Computed properties of VMoRu (P4/nmm)

The starting structure is a calculated one from the Alexandria database (agm005678586).

Method
r2SCAN: meta-GGA DFT (our DFT code), gave the structure
HSE06: hybrid DFT (our DFT code), at the r2SCAN geometry
PBEsol: plane-wave DFT (our DFT code), relaxed for itself
MACE-MPA-0: machine-learned potential, relaxed for itself

Computing times, on virtual CPUs of a shared AMD EPYC server
Method | k-points | One run
r2SCAN (our DFT code) | 12×12×4 | 41 s on 1 CPU
r2SCAN (VASP) | 12×12×4 | not given
PBEsol (our DFT code) | 12×12×4 | 26 s on 1 CPU
r2SCAN+SOC (our DFT code) | 12×12×4 | 78 s on 1 CPU
HSE06 (our DFT code) | 11×11×4 | 32 s on 6 CPUs
MACE-MPA-0 | n/a | under 1 s on 1 CPU
One run is the wall time to compute the 6-atom cell from scratch, at fixed geometry with those k-points, plus any analysis of its bands, orbitals and charges, which differs between methods.

HSE06 tends to make a metal's bands too wide and its moments too large, so a GGA is often nearer to measurement. The density of states is a broadened average over interpolated bands, and can be 20% or more from the value at the Fermi level itself.

Structure
The crystal is tetragonal (P4/nmm). Its primitive cell in JSON:
{"lattice_angstrom": [[3.0305, 0.0, 0.0], [0.0, 3.0305, 0.0], [0.0, 0.0, 9.2772]], "species": ["V", "V", "Mo", "Mo", "Ru", "Ru"], "fractional": [[0.5, 0.0, 0.2426], [0.0, 0.5, 0.7574], [0.5, 0.0, 0.583], [0.0, 0.5, 0.417], [0.5, 0.0, 0.8992], [0.0, 0.5, 0.1008]]}

Properties
Property | r2SCAN | HSE06 | PBEsol | MACE-MPA-0
Formation energy (eV/atom) | −0.146 | n/a | −0.101 | −0.143
Volume per atom (Å³) | 14.20 | n/a | 13.94 | 14.53
Bulk modulus (GPa) | n/a | n/a | 261 | 289
Density of states at E_F (states/eV per atom) | 0.67 | 0.48 | 0.73 | n/a
Shear modulus (GPa) | n/a | n/a | 109 | 99
Debye temperature from elasticity (K) | n/a | n/a | 461 | 444
Highest phonon at Γ (cm⁻¹) | n/a | n/a | 293 | 269

It has no band gap in r2SCAN, and the states at the Fermi level are mainly Ru d and V d. It has none in HSE06 either.

Stability
At 0 K, PBEsol finds no imaginary vibration at the zone centre.